Monoclinic NiSnOF5 from first principles

The starting structure is that of Sn2OF5 (C2/m), with the Sn on one of its sites replaced by Ni.

Method
VASP relaxed the atoms and the lattice in PBE+U, with PBE PAW potentials (O, F, Ni_pv, Sn_d), a 520 eV cutoff, Gaussian smearing of 0.05 eV, U = 6.2 eV on Ni d and 5×5×3 k-points along the computed cell's own vectors. r2SCAN was run once at that geometry, with no U, from the same starting spins. The spins are collinear and spin–orbit coupling is left out, so no moment has an orbital part. An atom's moment is the part within a sphere round it, so the atoms' moments needn't add up to the cell's. In a test, such moments on V to Ni lay typically 0.2 to 0.4 μB from measured ordered moments. In a test, a search of spin orders like the one below ended with antiparallel spins for three in four known antiferromagnets, and with parallel ones for seven in eight ferromagnets.

Computing times, on virtual CPUs of a shared Intel Xeon server
Method | k-points | Work | Runs | Total CPU time
PBE+U (VASP) | 5×5×3 | 1 cell of 16 atoms, relaxed | 28 | 19 h
r2SCAN (VASP) | 5×5×3 | 1 cell of 16 atoms, fixed geometry | 1 | 2.3 h
A total includes any relaxation, mostly from another method's geometry, and further runs for band edges, spin states, other properties or references, whose cells and meshes can differ.

The PBE+U formation energy is against the pure elements, each relaxed by the same method but with no U on Ni. It includes the fitted corrections of Wang et al. (2021) that the Materials Project uses: −0.687 eV for each O, −0.462 eV for each F and −2.541 eV for each Ni. In a test on known compounds, such values lay typically 0.05 eV per atom from measured enthalpies, and over 0.18 in one case of ten. It doesn't show whether the crystal is stable against other compounds.

Structure
The crystal is monoclinic, C2/m (No. 12), with a = 9.347 Å, b = 6.476 Å, c = 8.268 Å, β = 123.0°. These and the sites are of the conventional cell, and the computed one has 16 atoms.

Element | Site | Position | Spin moment in PBE+U (μB) | Spin moment in r2SCAN (μB)
O | 4h | 0, 0.1841, 1/2 | 0.74 | 0.75
F | 4i | 0.1156, 0, 0.8561 | 0.03 | 0.03
F | 4i | 0.2778, 0, 0.4977 | 0.04 | 0.05
F | 4i | 0.3943, 0, 0.2204 | 0.06 | 0.03
F | 8j | 0.1429, 0.2406, 0.1719 | 0.02 | 0.03
Ni | 4i | 0.2045, 0, 0.6835 | 1.88 | 1.89
Sn | 2a | 0, 0, 0 | 0.03 | 0.04
Sn | 2d | 0, 1/2, 1/2 | −0.02 | −0.02

Results
Property | Method and value
Net spin moment of the 16-atom cell | PBE+U gives 6.00 μB, r2SCAN gives 6.00 μB
Formation energy | PBE+U gives −2.175 eV/atom
Volume | PBE+U gives 13.12 Å³ per atom

In PBE+U the state given has parallel spins, and a gap at the computed k-points. Its spins started with sizes of 1 μB on Ni. The crystal was first relaxed from a start with parallel spins, and one other pattern of signs was then tried at that geometry. The first state was taken further. The other had antiparallel spins that cancel, and lay 98 meV per atom of Ni above it. An order that wasn't tried may lie lower. While the symmetry was kept, the lowest of these states had partly filled d levels and no gap. So it was relaxed again with no symmetry, which lets the d orbitals fill otherwise. That lowered it by 15 meV per atom, and gave the structure and values here. The orders weren't compared again. Any distortions of under 0.02 Å were then averaged out.